Relaxed structures: AlB2P3

In AlB2P3, one Al atom in 4 was replaced by Si, Zn or Pb. All runs used one cell of 24 atoms, in which the atoms and the lattice relaxed.

Si substituting for Al in AlB2P3 (P3m1), 1 in 4, relaxed in PBE (VASP):
{"group": "P3m1", "cell": {"a": 6.775, "c": 8.636}, "sites": [["Al", "3d", 0.5038, 0.0076, 0.3239], ["B", "1b", "1/3", "2/3", 0.9779], ["B", "1c", "2/3", "1/3", 0.687], ["B", "3d", 0.1656, 0.3311, 0.6812], ["B", "3d", 0.3323, 0.1662, 0.9826], ["P", "1a", 0, 0, 0.0596], ["P", "1b", "1/3", "2/3", 0.7494], ["P", "1c", "2/3", "1/3", 0.4589], ["P", "3d", 0.0002, 0.5001, 0.0509], ["P", "3d", 0.1665, 0.3331, 0.4503], ["P", "3d", 0.3312, 0.1656, 0.7545], ["Si", "1a", 0, 0, 0.3368]]}

Zn substituting for Al in AlB2P3 (P3m1), 1 in 4, relaxed in PBE (VASP):
{"group": "P3m1", "cell": {"a": 6.755, "c": 8.704}, "sites": [["Al", "3d", 0.0027, 0.5014, 0.3284], ["B", "1b", "1/3", "2/3", 0.9803], ["B", "1c", "2/3", "1/3", 0.681], ["B", "3d", 0.1665, 0.3329, 0.6817], ["B", "3d", 0.3325, 0.1662, 0.9802], ["P", "1a", 0, 0, 0.052], ["P", "1b", "1/3", "2/3", 0.7538], ["P", "1c", "2/3", "1/3", 0.4543], ["P", "3d", 0.0001, 0.5001, 0.0533], ["P", "3d", 0.1636, 0.3273, 0.4567], ["P", "3d", 0.3342, 0.1671, 0.754], ["Zn", "1a", 0, 0, 0.3155]]}

Pb substituting for Al in AlB2P3 (P3m1), 1 in 4, spin-polarized, relaxed in PBE (VASP):
{"group": "P3m1", "cell": {"a": 6.791, "c": 8.908}, "sites": [["Al", "3d", 0.0003, 0.5002, 0.3278], ["B", "1b", "1/3", "2/3", 0.9837], ["B", "1c", "2/3", "1/3", 0.6754], ["B", "3d", 0.1676, 0.3352, 0.6889], ["B", "3d", 0.338, 0.169, 0.9746], ["P", "1a", 0, 0, 0.0125], ["P", "1b", "1/3", "2/3", 0.7618], ["P", "1c", "2/3", "1/3", 0.4514], ["P", "3d", 0.0007, 0.5003, 0.0541], ["P", "3d", 0.1792, 0.3584, 0.4695], ["P", "3d", 0.3377, 0.1688, 0.7529], ["Pb", "1a", 0, 0, 0.3118]]}
